Tetragonal FeNi6Zn from first principles

The starting structure is a calculated one from the Alexandria database (agm005737077).

Method
The geometry is from PBEsol (VASP, 450 eV cutoff) under symmetry constraints. Single-point runs followed with MS-PBEl (VASP). Values from the machine-learned potential MACE-MPA-0 follow a separate relaxation.

Computing times, on virtual CPUs of a shared Intel Xeon server
Method | k-points | One run
PBEsol (VASP) | 11×11×6 | not given
MS-PBEl (VASP) | 11×11×6 | not given
r2SCAN (VASP) | 11×11×6 | not given
MACE-MPA-0 | n/a | under 1 s on 1 CPU
PBEsol+DMFT (w2dynamics) | 12×12×6 | 10 min on 16 CPUs
One run is the wall time to compute the 8-atom cell from scratch, at fixed geometry with those k-points, plus any analysis of its bands, orbitals and charges, which differs between methods. DMFT's k-points and times are for primitive cells, which can have fewer atoms, and one run covers its bands and all the iterations of its loop.

The anisotropy is the energy with the spins across an axis, as a mean over such directions, less that with them along it. Here that axis is the crystal's main axis of symmetry. It is the spin-orbit part alone, with no dipolar or shape energy, for a perfectly ordered crystal at 0 K, from the magnetic force theorem on a finer k-mesh than the one listed (in the first method, 18×18×9). In tests on 17 metals, PBEsol gave the measured sign for 16, but came within a factor of two for only 10. MS-PBEl is a meta-GGA “made simple”, meant for molecules on metals. Bulk FeNi6Zn was computed with parallel spins. At its relaxed geometry under PBEsol, one antiparallel start ends about 15 meV per magnetic atom higher, and no other order was tried.

Structure
The crystal is tetragonal (P4/mmm). Its primitive cell in fractional coordinates:
a, b, c = 3.507, 3.507, 6.973 Å; α, β, γ = 90°, 90°, 90°
Fe 0 0 0
Ni 0.5 0.5 0
Ni 0.5 0.5 0.5
Ni 0 0.5 0.2445
Ni 0 0.5 0.7555
Ni 0.5 0 0.2445
Ni 0.5 0 0.7555
Zn 0 0 0.5

Properties
Property | PBEsol | MACE-MPA-0 | MS-PBEl
Formation energy (eV/atom) | −0.117 | −0.114 | n/a
Spin moment per atom (μB) | 0.69 | n/a | 0.79
Volume per atom (Å³) | 10.72 | 11.29 | n/a
Magnetocrystalline anisotropy (positive for an easy axis), in meV/atom | 0.002 | n/a | n/a

It has no band gap in PBEsol, and the states at the Fermi level are mainly Ni d. Dynamical mean-field theory (PBEsol+DMFT in w2dynamics; U = 6.6 eV and J = 0.82 eV on Fe d; U = 8.5 eV and J = 0.93 eV on Ni d) describes the paramagnet at 600 K. Such results depend on U and J. The paramagnet is a bad metal, in which d electrons of Fe scatter too strongly to form quasiparticles, so it has no mass enhancement. It has unscreened d moments of up to 2.4 μB.

Stability
At 0 K, MACE-MPA-0 finds no imaginary vibration in a supercell of 32 atoms.